Relaxed structures from a DFT study of Ag on Mg's site in MgO (Fm-3m)

They can include metastable forms and reference structures, such as a clean host or a free molecule. Learned potentials proposed many of the starting structures, and made any amorphous part.

A periodic cell (AgMg38O39, charge -1), relaxed in r2SCAN:
78
Lattice="-6.306 4.204 6.306 -6.306 -6.306 4.204 6.306 4.204 6.306" pbc="T T T"
O -2.1 -2.102 2.093
Mg -2.092 0 2.086
O 0.001 0 2.295
Mg -4.211 -4.218 4.198
O -4.191 -2.09 4.193
Mg -2.106 -2.095 4.193
Mg -4.2 0.004 4.208
O -2.115 0.005 4.214
Mg 0.002 0.008 4.25
O -4.203 2.104 4.201
Mg -2.098 2.1 4.205
O 0.001 2.118 4.215
Mg 2.1 2.1 4.205
Mg -6.306 -4.22 6.287
O -4.204 -4.21 6.3
O -6.305 -2.099 6.307
Mg -4.199 -2.11 6.293
O -2.114 -2.111 6.286
Mg -6.306 -0.051 6.312
O -4.189 -0.016 6.308
Mg -2.105 -0.01 6.308
O 0.001 0.004 6.297
O -6.305 1.906 6.304
Mg -4.212 2.112 6.303
O -2.083 2.082 6.306
Mg 0.002 2.09 6.308
O 2.087 2.082 6.307
Mg -2.05 4.202 6.302
O -8.389 -2.109 8.386
Mg -6.305 -2.11 8.393
O -4.22 -2.109 8.385
Mg -2.091 -2.106 8.415
Mg -8.404 -0.007 8.404
O -6.305 -0.018 8.422
Mg -4.207 -0.007 8.403
O -2.101 -0.005 8.408
Mg 0.001 -0.017 8.418
Mg -6.305 2.115 8.39
O -4.203 2.103 8.399
Mg -2.098 2.105 8.404
O 0.002 2.116 8.385
Mg 2.1 2.105 8.404
Mg -4.212 4.204 8.391
O -2.084 4.207 8.421
Mg 0.001 4.208 8.414
O 2.086 4.207 8.421
Ag -12.611 -2.102 10.508
O -10.311 -2.104 10.505
O -6.305 -2.103 10.506
Mg -4.255 -2.104 10.505
O -2.3 -2.105 10.504
O -8.389 0.016 10.501
Mg -6.304 0.009 10.499
O -4.219 0.016 10.5
Mg -2.091 -0.014 10.503
O 0.001 0.194 10.503
O -6.306 2.094 10.511
Mg -4.2 2.109 10.499
O -2.115 2.116 10.499
Mg 0 2.149 10.495
O -4.189 4.21 10.521
Mg -2.105 4.209 10.514
O 0.001 4.197 10.5
O -2.099 6.309 10.508
Mg 0.001 6.318 10.521
Mg -8.404 -0.002 12.602
O -6.305 -0.021 12.591
Mg -4.207 -0.002 12.603
O -2.101 -0.007 12.605
Mg -6.304 2.09 12.558
O -4.189 2.093 12.592
Mg -2.105 2.094 12.599
Mg -4.199 4.193 12.614
O -2.115 4.187 12.615
Mg -2.091 6.317 12.609
O -6.305 2.097 14.515
Mg -4.212 2.098 14.723
O -4.204 4.199 14.715

A periodic cell (AgMg38O39, charge +1, atomic moments summing to 1.9 μB), relaxed in r2SCAN:
78
Lattice="-6.306 4.204 6.306 -6.306 -6.306 4.204 6.306 4.204 6.306" pbc="T T T"
O -2.097 -2.097 2.09
Mg -2.125 -0.001 2.121
O 0.002 -0.001 2.153
Mg -4.178 -4.182 4.199
O -4.203 -2.099 4.198
Mg -2.101 -2.1 4.197
Mg -4.202 0.001 4.204
O -2.1 0 4.204
Mg 0.001 0.002 4.242
O -4.209 2.107 4.207
Mg -2.099 2.1 4.202
O 0.001 2.098 4.203
Mg 2.101 2.1 4.202
Mg -6.305 -4.186 6.324
O -4.208 -4.213 6.294
O -6.305 -2.11 6.297
Mg -4.202 -2.107 6.297
O -2.1 -2.106 6.298
Mg -6.305 -0.045 6.308
O -4.204 -0.007 6.303
Mg -2.102 -0.006 6.304
O 0.001 -0.006 6.306
O -6.305 2.046 6.304
Mg -4.178 2.076 6.303
O -2.096 2.1 6.305
Mg 0.001 2.099 6.303
O 2.098 2.1 6.305
O -8.404 -2.107 8.403
Mg -6.305 -2.107 8.402
O -4.207 -2.107 8.403
Mg -2.125 -2.105 8.38
Mg -8.405 -0.004 8.404
O -6.304 -0.007 8.402
Mg -4.204 -0.004 8.404
O -2.095 -0.009 8.411
Mg 0.001 0.022 8.381
Mg -6.306 2.077 8.426
O -4.209 2.107 8.397
Mg -2.1 2.102 8.404
O 0 2.105 8.406
Mg 2.101 2.102 8.404
Mg -4.178 4.203 8.427
O -2.097 4.205 8.404
Mg 0.001 4.205 8.405
O 2.1 4.205 8.404
O -10.451 -2.104 10.505
Mg -8.362 -2.104 10.506
O -6.305 -2.104 10.506
Mg -4.248 -2.104 10.506
O -2.159 -2.104 10.505
O -8.402 -0.002 10.502
Mg -6.305 -0.001 10.505
O -4.208 -0.002 10.502
Mg -2.127 0.022 10.505
O 0.001 0.052 10.504
O -6.304 2.104 10.501
Mg -4.201 2.104 10.503
O -2.1 2.105 10.504
Mg 0.002 2.143 10.499
O -4.205 4.204 10.51
Mg -2.103 4.206 10.51
O 0.001 4.209 10.511
O -2.095 6.312 10.513
Mg 0.001 6.284 10.483
Mg -8.405 -0.002 12.605
O -6.305 0.001 12.604
Mg -4.205 -0.002 12.605
O -2.096 -0.009 12.6
Mg -6.305 2.096 12.566
O -4.204 2.098 12.604
Mg -2.102 2.097 12.604
Mg -4.202 4.199 12.61
O -2.101 4.197 12.61
Mg -2.126 6.28 12.608
O -6.305 2.099 14.653
Mg -4.179 2.099 14.686
O -4.208 4.195 14.717
Ag -6.305 2.1 16.812

A periodic cell (AgMg38O39, charge +3), relaxed in r2SCAN:
78
Lattice="-6.306 4.204 6.306 -6.306 -6.306 4.204 6.306 4.204 6.306" pbc="T T T"
O 0.001 0.001 2.028
O -2.087 -2.091 2.081
Mg -2.155 -0.002 2.15
Mg -4.15 -4.155 4.198
O -4.22 -2.103 4.2
Mg -2.105 -2.099 4.192
Mg -4.199 0.007 4.205
O -2.085 0 4.199
O -4.215 2.115 4.213
Mg -2.102 2.1 4.202
O 0.001 2.079 4.201
Mg 2.104 2.1 4.201
Mg 0.002 0.003 4.285
O -4.216 -4.221 6.287
O -6.306 -2.128 6.283
Mg -4.2 -2.112 6.297
O -2.086 -2.106 6.301
Mg -6.305 -0.088 6.311
O -4.219 -0.002 6.302
Mg -2.105 -0.007 6.309
O 0.001 -0.02 6.324
Mg -4.149 2.049 6.301
O -2.101 2.112 6.306
Mg 0.001 2.101 6.309
O 2.104 2.112 6.306
O -6.304 2.169 6.306
O -4.267 4.201 6.302
Mg -2.014 4.202 6.303
O 0.001 4.202 6.302
Mg 2.016 4.202 6.303
O 4.269 4.202 6.302
Mg -6.305 -4.162 6.353
O -8.408 -2.108 8.417
Mg -6.305 -2.11 8.404
O -4.201 -2.108 8.417
Mg -2.154 -2.104 8.351
Mg -8.408 -0.005 8.403
O -6.306 -0.002 8.382
Mg -4.204 -0.003 8.403
O -2.09 -0.016 8.418
Mg 0 0.048 8.359
Mg -6.303 2.049 8.449
O -4.214 2.115 8.387
Mg -2.1 2.102 8.403
O 0.002 2.1 8.428
Mg 2.104 2.101 8.404
O -2.103 4.206 8.392
Mg 0.001 4.209 8.404
O 2.104 4.205 8.392
Mg -4.149 4.203 8.457
Ag 0.002 -2.098 10.496
O 0.001 -0.066 10.503
O -8.408 -0.014 10.501
Mg -6.305 -0.003 10.502
O -4.201 -0.014 10.5
Mg -2.154 0.05 10.505
O -6.306 2.118 10.482
Mg -4.201 2.106 10.498
O -2.085 2.102 10.506
Mg 0.001 2.188 10.499
O -4.218 4.205 10.506
Mg -2.104 4.212 10.511
O 0.002 4.227 10.525
O -2.088 6.32 10.52
Mg 0.002 6.261 10.455
Mg -6.305 2.093 12.521
Mg -8.407 -0.002 12.606
O -6.305 0.018 12.608
Mg -4.203 -0.002 12.605
O -2.088 -0.018 12.593
O -4.218 2.098 12.607
Mg -2.105 2.091 12.603
Mg -4.199 4.197 12.615
O -2.084 4.201 12.608
Mg -2.154 6.252 12.607
Mg -4.15 2.099 14.657
O -4.216 4.188 14.725
O -6.305 2.096 14.773

A periodic cell (AgMg38O39, charge -3), relaxed in r2SCAN:
78
Lattice="-6.306 4.204 6.306 -6.306 -6.306 4.204 6.306 4.204 6.306" pbc="T T T"
O -2.116 -2.107 2.099
Mg -2.089 0.002 2.073
O -0.004 0.002 2.361
Mg -4.234 -4.23 4.196
O -4.191 -2.077 4.192
Mg -2.114 -2.093 4.188
Mg -4.207 0.009 4.21
O -2.13 0.006 4.224
O -4.205 2.098 4.197
Mg -2.105 2.099 4.206
O -0.008 2.125 4.227
Mg 2.09 2.1 4.206
Mg -0.009 0.01 4.274
Mg -6.314 -4.235 6.272
O -4.205 -4.204 6.305
O -6.314 -2.101 6.314
Mg -4.206 -2.115 6.291
O -2.129 -2.112 6.277
Mg -6.314 -0.08 6.315
O -4.191 -0.029 6.309
Mg -2.114 -0.012 6.313
O -0.008 0.011 6.298
O -6.31 1.829 6.306
Mg -4.234 2.124 6.305
O -2.084 2.076 6.307
Mg -0.008 2.086 6.314
O 2.067 2.075 6.307
O -0.01 4.202 6.301
O -8.391 -2.109 8.38
Mg -6.315 -2.117 8.39
O -4.239 -2.109 8.379
Mg -2.089 -2.107 8.428
Mg -8.411 -0.008 8.403
O -6.314 -0.033 8.428
Mg -4.216 -0.008 8.403
O -2.115 0.001 8.403
Mg -0.007 -0.03 8.435
Mg -6.314 2.128 8.372
O -4.205 2.097 8.405
Mg -2.105 2.107 8.404
O -0.008 2.13 8.379
Mg 2.09 2.107 8.404
Mg -4.232 4.206 8.379
O -2.083 4.207 8.427
Mg -0.007 4.214 8.416
O 2.067 4.208 8.429
O -10.253 -2.103 10.506
Mg -8.34 -2.104 10.506
Mg -4.292 -2.104 10.505
O -2.382 -2.102 10.507
Ag -0.017 -2.105 10.503
O -8.39 0.022 10.501
Mg -6.314 0.011 10.493
O -4.239 0.024 10.5
Mg -2.089 -0.025 10.503
O -0.003 0.268 10.503
O -6.314 2.087 10.507
Mg -4.207 2.111 10.495
O -2.129 2.127 10.498
Mg -0.008 2.177 10.492
O -4.192 4.21 10.531
Mg -2.115 4.214 10.516
O -0.009 4.199 10.493
O -2.116 6.303 10.503
Mg -0.007 6.333 10.534
Mg -6.314 2.087 12.531
Mg -8.411 -0.001 12.602
O -6.314 -0.028 12.579
Mg -4.216 -0.002 12.6
O -2.116 0 12.611
O -4.192 2.093 12.582
Mg -2.115 2.089 12.597
Mg -4.207 4.192 12.619
O -2.129 4.177 12.615
Mg -2.088 6.329 12.611
O -6.31 2.098 14.443
Mg -4.233 2.097 14.734
O -4.204 4.206 14.709

A periodic cell (AgMg38O39, charge -2, atomic moments summing to 0.6 μB), relaxed in r2SCAN:
78
Lattice="-6.306 4.204 6.306 -6.306 -6.306 4.204 6.306 4.204 6.306" pbc="T T T"
O -2.103 -2.105 2.096
Mg -2.086 -0.001 2.082
O 0.002 -0.001 2.333
Mg -4.218 -4.224 4.196
O -4.184 -2.084 4.192
Mg -2.103 -2.096 4.191
Mg -4.198 0.005 4.209
O -2.118 0.003 4.222
O -4.199 2.1 4.199
Mg -2.096 2.098 4.205
O 0.001 2.121 4.221
Mg 2.099 2.098 4.205
Mg 0.002 0.009 4.263
Mg -6.303 -4.227 6.281
O -4.197 -4.209 6.301
O -6.304 -2.101 6.311
Mg -4.198 -2.115 6.292
O -2.118 -2.112 6.281
Mg -6.304 -0.067 6.314
O -4.185 -0.025 6.309
Mg -2.104 -0.012 6.312
O 0.002 0.005 6.296
O -6.304 1.861 6.303
Mg -4.216 2.114 6.304
O -2.078 2.079 6.306
Mg 0.002 2.087 6.31
O 2.083 2.078 6.306
Ag -6.304 4.2 6.306
O -3.963 4.2 6.3
O 0.003 4.201 6.302
Mg 2.039 4.201 6.301
O 3.968 4.199 6.301
O -8.385 -2.11 8.381
Mg -6.304 -2.115 8.393
O -4.225 -2.111 8.382
Mg -2.086 -2.108 8.421
Mg -8.4 -0.009 8.403
O -6.303 -0.026 8.426
Mg -4.204 -0.01 8.403
O -2.102 -0.004 8.406
Mg 0.004 -0.024 8.424
Mg -6.304 2.118 8.383
O -4.199 2.099 8.402
Mg -2.095 2.104 8.404
O 0.002 2.122 8.381
Mg 2.099 2.103 8.403
Mg -4.216 4.203 8.387
O -2.08 4.205 8.424
Mg 0.002 4.21 8.415
O 2.083 4.205 8.425
Mg -8.34 -2.104 10.505
O -8.386 0.018 10.5
Mg -6.305 0.008 10.498
O -4.225 0.018 10.501
Mg -2.087 -0.021 10.502
O 0.001 0.232 10.501
O -6.303 2.09 10.511
Mg -4.197 2.107 10.497
O -2.117 2.118 10.499
Mg 0.003 2.16 10.493
O -4.184 4.207 10.526
Mg -2.103 4.208 10.514
O 0.003 4.194 10.496
O -2.104 6.303 10.505
Mg 0.001 6.321 10.527
Mg -6.304 2.087 12.547
Mg -8.4 -0.003 12.601
O -6.303 -0.026 12.587
Mg -4.206 -0.003 12.602
O -2.103 -0.005 12.607
O -4.184 2.092 12.587
Mg -2.104 2.09 12.598
Mg -4.198 4.192 12.617
O -2.118 4.179 12.614
Mg -2.085 6.317 12.61
O -6.304 2.095 14.478
Mg -4.217 2.096 14.726
O -4.197 4.2 14.711

A periodic cell (AgMg38O39, atomic moments summing to 1 μB), relaxed in r2SCAN:
78
Lattice="-6.306 4.204 6.306 -6.306 -6.306 4.204 6.306 4.204 6.306" pbc="T T T"
O -2.101 -2.097 2.089
Mg -2.132 -0.001 2.084
O 0.001 -0.001 2.174
Mg -4.173 -4.218 4.199
O -4.198 -2.103 4.198
Mg -2.103 -2.096 4.195
Mg -4.201 0.002 4.207
O -2.104 0 4.199
Mg 0.001 0.001 4.229
O -4.203 2.108 4.206
Mg -2.095 2.097 4.2
O 0.001 2.098 4.199
Mg 2.098 2.097 4.2
Mg -6.305 -4.198 6.306
O -4.203 -4.214 6.295
O -6.305 -2.107 6.293
Mg -4.201 -2.108 6.294
O -2.104 -2.105 6.302
Mg -6.305 -0.032 6.305
O -4.198 -0.003 6.302
Mg -2.102 -0.01 6.306
O 0.001 -0.011 6.307
O -6.305 2.014 6.302
Mg -4.173 2.112 6.302
O -2.075 2.079 6.305
Mg 0.001 2.087 6.304
O 2.077 2.079 6.305
O -8.381 -2.108 8.383
Mg -6.305 -2.106 8.39
O -4.229 -2.107 8.383
Mg -2.132 -2.105 8.417
Mg -8.402 -0.002 8.4
O -6.305 -0.002 8.402
Mg -4.208 -0.002 8.4
O -2.101 -0.009 8.412
Mg 0.001 0.005 8.399
Mg -6.305 2.093 8.408
O -4.203 2.107 8.395
Mg -2.095 2.1 8.407
O 0.001 2.101 8.405
Mg 2.098 2.1 8.407
Mg -4.172 4.203 8.39
O -2.075 4.206 8.424
Mg 0.001 4.205 8.417
O 2.077 4.206 8.424
O -10.308 -2.104 10.506
Mg -8.344 -2.104 10.506
O -6.305 -2.104 10.506
Mg -4.266 -2.104 10.506
O -2.302 -2.104 10.506
O -8.381 0.019 10.502
Mg -6.305 0.012 10.503
O -4.229 0.019 10.502
Mg -2.13 -0.014 10.505
O 0.001 0.084 10.505
O -6.305 2.11 10.501
Mg -4.202 2.108 10.501
O -2.106 2.101 10.504
Mg 0.001 2.131 10.502
O -4.2 4.204 10.505
Mg -2.103 4.206 10.513
O 0.001 4.205 10.514
O -2.101 6.312 10.512
Mg 0.001 6.296 10.501
Mg -8.401 0.001 12.608
O -6.305 0 12.608
Mg -4.208 0.001 12.608
O -2.101 -0.01 12.601
Mg -6.305 2.098 12.578
O -4.2 2.099 12.608
Mg -2.103 2.096 12.6
Mg -4.202 4.194 12.612
O -2.106 4.201 12.609
Mg -2.13 6.316 12.608
O -6.305 2.099 14.632
Mg -4.172 2.1 14.723
O -4.203 4.195 14.718
Ag -6.305 2.1 16.811

A periodic cell (AgMg38O39, charge +2, atomic moments summing to 0.9 μB), relaxed in r2SCAN:
78
Lattice="-6.306 4.204 6.306 -6.306 -6.306 4.204 6.306 4.204 6.306" pbc="T T T"
O 0.001 0.001 2.029
O -2.095 -2.092 2.085
Mg -2.157 -0.001 2.116
Mg -4.151 -4.184 4.199
O -4.212 -2.107 4.202
Mg -2.103 -2.1 4.191
Mg -4.201 0.004 4.204
O -2.087 -0.003 4.193
O -4.209 2.111 4.211
Mg -2.097 2.098 4.197
O 0.001 2.078 4.192
Mg 2.099 2.098 4.197
Mg 0.001 0.003 4.264
Mg -6.305 -4.171 6.331
O -4.21 -4.217 6.29
O -6.305 -2.12 6.282
Mg -4.201 -2.11 6.297
O -2.087 -2.103 6.309
Mg -6.305 -0.06 6.306
O -4.212 0.001 6.299
Mg -2.103 -0.006 6.31
O 0.001 -0.024 6.323
O -6.305 2.137 6.304
Mg -4.151 2.079 6.302
O -2.085 2.096 6.303
Mg 0.001 2.098 6.306
O 2.087 2.096 6.303
O -8.391 -2.107 8.4
Mg -6.305 -2.107 8.399
O -4.219 -2.107 8.4
Mg -2.157 -2.105 8.385
Mg -8.403 -0.001 8.402
O -6.305 0.003 8.383
Mg -4.206 -0.001 8.402
O -2.095 -0.013 8.416
Mg 0.001 0.034 8.377
Mg -6.305 2.064 8.43
O -4.21 2.112 8.391
Mg -2.098 2.099 8.405
O 0.001 2.096 8.425
Mg 2.099 2.099 8.405
Mg -4.146 4.203 8.422
O -2.085 4.205 8.407
Mg 0.001 4.205 8.408
O 2.087 4.205 8.407
O -10.431 -2.104 10.506
Mg -8.342 -2.104 10.506
O -6.305 -2.104 10.506
Mg -4.268 -2.104 10.506
O -2.179 -2.104 10.506
O -8.391 0.003 10.504
Mg -6.305 0.001 10.501
O -4.219 0.002 10.504
Mg -2.154 0.019 10.505
O 0.001 -0.038 10.504
O -6.305 2.123 10.484
Mg -4.201 2.104 10.497
O -2.092 2.097 10.508
Mg 0.001 2.159 10.501
O -4.217 4.201 10.499
Mg -2.103 4.209 10.51
O 0.001 4.218 10.525
O -2.095 6.315 10.517
Mg 0.001 6.27 10.476
Mg -6.305 2.096 12.543
Mg -8.403 0 12.61
O -6.305 0.02 12.616
Mg -4.207 0 12.61
O -2.095 -0.013 12.596
O -4.217 2.101 12.614
Mg -2.103 2.094 12.603
Mg -4.201 4.198 12.616
O -2.092 4.205 12.605
Mg -2.153 6.283 12.608
Mg -4.146 2.099 14.691
O -4.209 4.191 14.722
O -6.305 2.097 14.777
Ag -6.305 2.1 16.81

A periodic cell (AgMg38O39, charge +3), relaxed in HSE06:
78
Lattice="-6.306 4.204 6.306 -6.306 -6.306 4.204 6.306 4.204 6.306" pbc="T T T"
O 0.001 0.001 1.988
O -2.091 -2.088 2.084
Mg -2.155 0.001 2.15
Mg -4.149 -4.155 4.198
O -4.22 -2.105 4.2
Mg -2.105 -2.099 4.192
Mg -4.199 0.007 4.204
O -2.085 -0.001 4.199
O -4.214 2.114 4.215
Mg -2.101 2.1 4.201
O 0.001 2.08 4.197
Mg 2.103 2.1 4.201
Mg 0 0.009 4.287
O -4.215 -4.22 6.287
O -6.305 -2.126 6.279
Mg -4.198 -2.113 6.296
O -2.083 -2.105 6.303
Mg -6.306 -0.09 6.313
O -4.221 -0.001 6.301
Mg -2.106 -0.007 6.31
O 0.001 -0.024 6.323
Mg -4.149 2.049 6.304
O -2.103 2.114 6.306
Mg 0.001 2.099 6.305
O 2.104 2.114 6.306
O -6.305 2.211 6.304
O 0.002 4.202 6.302
Mg -6.305 -4.161 6.351
O -8.409 -2.107 8.417
Mg -6.305 -2.108 8.402
O -4.201 -2.108 8.417
Mg -2.155 -2.106 8.352
Mg -8.406 -0.003 8.404
O -6.303 0 8.381
Mg -4.201 -0.003 8.404
O -2.088 -0.017 8.417
Mg 0.002 0.047 8.358
Mg -6.306 2.051 8.449
O -4.216 2.115 8.391
Mg -2.103 2.101 8.404
O 0 2.097 8.425
Mg 2.102 2.102 8.404
O -2.102 4.206 8.389
Mg 0.001 4.206 8.405
O 2.105 4.206 8.389
Mg -4.149 4.204 8.456
O -10.617 -2.104 10.506
Mg -8.318 -2.104 10.505
Mg -4.291 -2.104 10.505
O -1.992 -2.104 10.506
O 0.001 -0.112 10.502
O -8.409 -0.016 10.502
Mg -6.305 -0.001 10.501
O -4.202 -0.016 10.502
Mg -2.155 0.049 10.503
O -6.304 2.122 10.484
Mg -4.197 2.105 10.498
O -2.082 2.099 10.506
Mg 0.002 2.189 10.494
O -4.221 4.203 10.504
Mg -2.106 4.21 10.511
O 0 4.224 10.528
O -2.089 6.317 10.521
Mg 0.001 6.259 10.455
Mg -6.305 2.09 12.52
Mg -8.407 -0.002 12.606
O -6.305 0.018 12.609
Mg -4.202 -0.002 12.607
O -2.089 -0.015 12.593
O -4.22 2.099 12.609
Mg -2.105 2.092 12.602
Mg -4.199 4.197 12.615
O -2.084 4.203 12.607
Mg -2.155 6.253 12.61
Ag 0.001 8.406 12.609
Mg -4.149 2.098 14.658
O -4.213 4.188 14.723
O -6.305 2.096 14.819

A periodic cell (AgMg38O39, charge +2, net moment 1 μB), relaxed in HSE06:
78
Lattice="-6.306 4.204 6.306 -6.306 -6.306 4.204 6.306 4.204 6.306" pbc="T T T"
O 0.001 -0.001 2.004
O -2.095 -2.092 2.085
Mg -2.162 0 2.117
Mg -4.144 -4.185 4.199
O -4.213 -2.111 4.202
Mg -2.102 -2.099 4.193
Mg -4.202 0.003 4.205
O -2.088 -0.003 4.19
O -4.209 2.111 4.212
Mg -2.095 2.097 4.198
O 0.001 2.077 4.191
Mg 2.097 2.097 4.198
Mg 0.001 0.002 4.269
Mg -6.305 -4.172 6.336
O -4.209 -4.217 6.289
O -6.305 -2.124 6.281
Mg -4.202 -2.109 6.296
O -2.088 -2.103 6.311
Mg -6.305 -0.065 6.306
O -4.213 0.005 6.299
Mg -2.102 -0.007 6.308
O 0.001 -0.025 6.325
Mg -4.144 2.079 6.302
O -2.084 2.095 6.305
Mg 0.001 2.098 6.306
O 2.087 2.095 6.304
O -6.305 2.176 6.302
O -8.391 -2.107 8.399
Mg -6.305 -2.106 8.4
O -4.219 -2.107 8.399
Mg -2.162 -2.105 8.384
Mg -8.402 -0.001 8.401
O -6.305 0.006 8.38
Mg -4.208 -0.001 8.401
O -2.095 -0.014 8.416
Mg 0.001 0.036 8.375
Mg -6.305 2.062 8.433
O -4.209 2.112 8.391
Mg -2.096 2.099 8.406
O 0.001 2.092 8.427
Mg 2.097 2.099 8.406
Mg -4.142 4.204 8.423
O -2.085 4.205 8.408
Mg 0.001 4.205 8.407
O 2.087 4.205 8.408
O -10.438 -2.104 10.506
Mg -8.341 -2.104 10.506
O -6.305 -2.104 10.506
Mg -4.269 -2.104 10.506
O -2.173 -2.104 10.506
O 0.001 -0.077 10.506
O -8.391 0.003 10.503
Mg -6.305 0 10.502
O -4.22 0.003 10.503
Mg -2.16 0.019 10.505
O -6.305 2.123 10.482
Mg -4.201 2.105 10.499
O -2.091 2.093 10.508
Mg 0.001 2.164 10.502
O -4.216 4.201 10.496
Mg -2.103 4.207 10.511
O 0.001 4.223 10.527
O -2.095 6.315 10.518
Mg 0.001 6.271 10.471
Mg -6.305 2.096 12.538
Mg -8.401 0.001 12.609
O -6.305 0.021 12.617
Mg -4.209 0.001 12.609
O -2.095 -0.013 12.595
O -4.216 2.101 12.617
Mg -2.103 2.095 12.602
Mg -4.201 4.197 12.614
O -2.091 4.209 12.606
Mg -2.16 6.283 12.608
Mg -4.142 2.099 14.69
O -4.208 4.19 14.722
O -6.305 2.099 14.802
Ag -6.305 2.1 16.809

A periodic cell (AgMg38O39, charge +1, net moment 2 μB), relaxed in HSE06:
78
Lattice="-6.306 4.204 6.306 -6.306 -6.306 4.204 6.306 4.204 6.306" pbc="T T T"
O -2.096 -2.097 2.091
Mg -2.128 0 2.123
O 0.001 -0.001 2.141
Mg -4.176 -4.18 4.198
O -4.203 -2.101 4.198
Mg -2.101 -2.1 4.198
Mg -4.203 0 4.204
O -2.101 0.001 4.203
Mg 0.001 0.003 4.241
O -4.208 2.107 4.207
Mg -2.098 2.1 4.202
O 0.001 2.098 4.202
Mg 2.101 2.1 4.202
Mg -6.305 -4.183 6.327
O -4.208 -4.213 6.294
O -6.305 -2.11 6.297
Mg -4.202 -2.106 6.297
O -2.1 -2.106 6.298
Mg -6.305 -0.043 6.307
O -4.204 -0.005 6.304
Mg -2.102 -0.006 6.303
O 0.001 -0.006 6.307
O -6.305 2.056 6.302
Mg -4.176 2.074 6.303
O -2.097 2.1 6.305
Mg 0.001 2.1 6.302
O 2.1 2.1 6.305
O -8.404 -2.107 8.403
Mg -6.305 -2.105 8.403
O -4.207 -2.107 8.403
Mg -2.129 -2.105 8.378
Mg -8.404 -0.005 8.404
O -6.304 -0.005 8.401
Mg -4.205 -0.005 8.404
O -2.095 -0.009 8.41
Mg 0.001 0.024 8.38
Mg -6.306 2.075 8.427
O -4.209 2.107 8.397
Mg -2.099 2.103 8.403
O 0 2.103 8.406
Mg 2.1 2.103 8.403
Mg -4.175 4.204 8.43
O -2.097 4.205 8.404
Mg 0.001 4.203 8.404
O 2.1 4.205 8.404
O -10.465 -2.104 10.506
Mg -8.364 -2.104 10.506
O -6.305 -2.104 10.506
Mg -4.246 -2.104 10.506
O -2.145 -2.104 10.506
O -8.404 -0.002 10.502
Mg -6.305 -0.002 10.505
O -4.207 -0.002 10.502
Mg -2.129 0.024 10.504
O 0.001 0.042 10.505
O -6.304 2.104 10.5
Mg -4.202 2.104 10.504
O -2.1 2.103 10.504
Mg 0.002 2.142 10.5
O -4.204 4.205 10.509
Mg -2.102 4.204 10.51
O 0.001 4.208 10.51
O -2.096 6.311 10.513
Mg 0.001 6.281 10.48
Mg -8.404 -0.002 12.605
O -6.305 0 12.605
Mg -4.205 -0.002 12.605
O -2.096 -0.009 12.6
Mg -6.305 2.096 12.566
O -4.204 2.098 12.604
Mg -2.102 2.099 12.604
Mg -4.202 4.198 12.609
O -2.1 4.199 12.61
Mg -2.128 6.278 12.609
O -6.305 2.099 14.666
Mg -4.176 2.099 14.684
O -4.208 4.195 14.716
Ag -6.305 2.1 16.812

A periodic cell (AgMg38O39, net moment 1 μB), relaxed in HSE06:
78
Lattice="-6.306 4.204 6.306 -6.306 -6.306 4.204 6.306 4.204 6.306" pbc="T T T"
O -2.101 -2.096 2.089
Mg -2.138 0 2.089
O 0.001 0.001 2.155
Mg -4.167 -4.214 4.198
O -4.198 -2.102 4.198
Mg -2.102 -2.096 4.195
Mg -4.202 0.002 4.207
O -2.105 0 4.2
Mg 0.001 0.002 4.217
O -4.203 2.108 4.208
Mg -2.094 2.097 4.199
O 0.001 2.099 4.198
Mg 2.096 2.097 4.199
Mg -6.305 -4.191 6.309
O -4.203 -4.214 6.293
O -6.305 -2.099 6.292
Mg -4.202 -2.108 6.294
O -2.105 -2.105 6.3
Mg -6.305 -0.021 6.306
O -4.198 -0.004 6.303
Mg -2.102 -0.01 6.306
O 0.001 -0.012 6.297
O -6.305 2.035 6.304
Mg -4.167 2.108 6.303
O -2.072 2.078 6.304
Mg 0.001 2.087 6.303
O 2.075 2.078 6.304
O -8.379 -2.107 8.382
Mg -6.305 -2.105 8.391
O -4.231 -2.107 8.382
Mg -2.138 -2.106 8.412
Mg -8.4 -0.002 8.401
O -6.305 -0.002 8.403
Mg -4.21 -0.002 8.401
O -2.101 -0.01 8.412
Mg 0.001 0.008 8.391
Mg -6.305 2.09 8.417
O -4.203 2.108 8.395
Mg -2.094 2.1 8.406
O 0.001 2.1 8.404
Mg 2.096 2.1 8.407
Mg -4.166 4.204 8.395
O -2.073 4.205 8.425
Mg 0.001 4.204 8.416
O 2.075 4.205 8.425
O -10.307 -2.104 10.506
Mg -8.344 -2.104 10.506
O -6.305 -2.104 10.506
Mg -4.266 -2.104 10.506
O -2.303 -2.104 10.506
O -8.379 0.02 10.503
Mg -6.305 0.011 10.505
O -4.231 0.02 10.503
Mg -2.137 -0.01 10.504
O 0.001 0.063 10.503
O -6.305 2.11 10.51
Mg -4.202 2.108 10.501
O -2.106 2.102 10.504
Mg 0.001 2.119 10.501
O -4.199 4.204 10.506
Mg -2.102 4.206 10.514
O 0.001 4.197 10.515
O -2.101 6.312 10.514
Mg 0.001 6.289 10.498
Mg -8.399 0.001 12.608
O -6.305 -0.001 12.609
Mg -4.21 0.001 12.608
O -2.101 -0.01 12.599
Mg -6.305 2.096 12.59
O -4.199 2.099 12.606
Mg -2.102 2.096 12.6
Mg -4.202 4.194 12.612
O -2.106 4.2 12.609
Mg -2.137 6.312 12.609
O -6.305 2.097 14.652
Mg -4.166 2.099 14.718
O -4.203 4.194 14.718
Ag -6.305 2.1 16.812
